Crystal record: Ag2YInTe4 (P2221)

This crystal was built from AgInTe2 (I-42d) by making a 2 + 2 superlattice of In and Y (001) planes.

LDA: plane-wave DFT (GPAW), gave the structure
HSE06@PBE: hybrid DFT (GPAW), at the LDA geometry
PET-OMat-S: machine-learned potential, relaxed for itself

Computing times, on virtual CPUs of a shared server
Method | k-points | One run
LDA (GPAW) | 4×4×2 | 2.3 min on 8 CPUs
HSE06@PBE (GPAW) | 3×3×1 | 2.1 min on 6 CPUs
PET-OMat-S | n/a | under 1 s on 1 CPU
One run is the wall time to compute the 16-atom cell from scratch, at fixed geometry with those k-points, plus any analysis of its bands, orbitals and charges, which differs between methods.

Spin-orbit coupling is left out of the properties listed below, though the crystal holds Te.

The crystal is orthorhombic (P2221). Its primitive cell in POSCAR format:
Ag2YInTe4
1.0
0 -6.2885 0
-6.4332 0 0
0 0 -12.9843
Ag Y In Te
4 2 2 8
Direct
0 0 0.004
0.5 0.5 0.4991
0.5 0 0.746
0 0.5 0.2509
0.5 0.5 0.0048
0 0.5 0.7452
0 0 0.4924
0.5 0 0.2576
0.75 0.771 0.875
0.25 0.2658 0.375
0.7354 0.2386 0.616
0.2354 0.7614 0.134
0.2646 0.7614 0.616
0.7646 0.2386 0.134
0.25 0.229 0.875
0.75 0.7342 0.375

Y has 4 Te at 2.89 to 2.90 Å; In has 4 Te at 2.77 to 2.78 Å; Ag has 4 Te at 2.71 to 2.73 Å.

At 0 K, PET-OMat-S finds no imaginary vibration in a supercell of 64 atoms.

Band gap (eV): LDA gives 0.73, HSE06@PBE gives 1.60
Formation energy (eV/atom): LDA gives −0.427, PET-OMat-S gives −0.528
Volume per atom (Å³): LDA gives 32.83, PET-OMat-S gives 36.35
Bulk modulus (GPa): PET-OMat-S gives 35
Harmonic-mean electron mass (m_e): LDA gives 0.150
Harmonic-mean hole mass (m_e): LDA gives 0.37

In LDA the gap is direct in this ordered cell; the valence edge is mainly Te p and Ag d.